Crystal record: YScAlN3 (Cmmm)

YScAlN3 was built from YScInN3 (I4mm; itself made from ScN by substitution) by rearranging the Sc and Y atoms into a pattern of space group Cmmm, then replacing In by Al.

Method
The geometry is from PBEsol (Quantum ESPRESSO, 80 Ry cutoff) under symmetry constraints. Values from the machine-learned potential PET-OMat-S follow a separate relaxation.

Computing times, on virtual CPUs of a shared server
Method | k-points | One run
PBEsol (Quantum ESPRESSO) | 5×5×5 | 3.7 min on 8 CPUs
PET-OMat-S | n/a | under 1 s on 1 CPU
One run is the wall time to compute the 12-atom cell from scratch, at fixed geometry with those k-points, plus any analysis of its bands, orbitals and charges, which differs between methods.

A machine-learned potential finds that this structure, once disturbed, distorts and gains at least 41 meV per atom.

Structure
{"space_group": "Cmmm (No. 65)", "abc_angstrom": [4.572, 13.344, 4.567], "angles": [90, 90, 90], "sites": [["N", "4j", 0, 0.3484, 0.5], ["N", "4i", 0, 0.1578, 0], ["N", "2b", 0, 0.5, 0], ["N", "2d", 0, 0, 0.5], ["Sc", "4i", 0, 0.3433, 0], ["Y", "4j", 0, 0.1636, 0.5], ["Al", "2c", 0, 0.5, 0.5], ["Al", "2a", 0, 0, 0]]}

Y has 6 N at 2.18 to 2.47 Å; Sc has 6 N at 2.09 to 2.47 Å; Al has 6 N at 2.02 to 2.29 Å.

Properties
Band gap (eV): PBEsol gives 0.23
Formation energy (eV/atom): PBEsol gives −1.551, PET-OMat-S gives −1.434
Volume per atom (Å³): PBEsol gives 11.61, PET-OMat-S gives 11.98
Bulk modulus (GPa): PET-OMat-S gives 160

Stability
At 0 K, PET-OMat-S finds it unstable, with imaginary vibration at the zone centre (down to 238i cm⁻¹).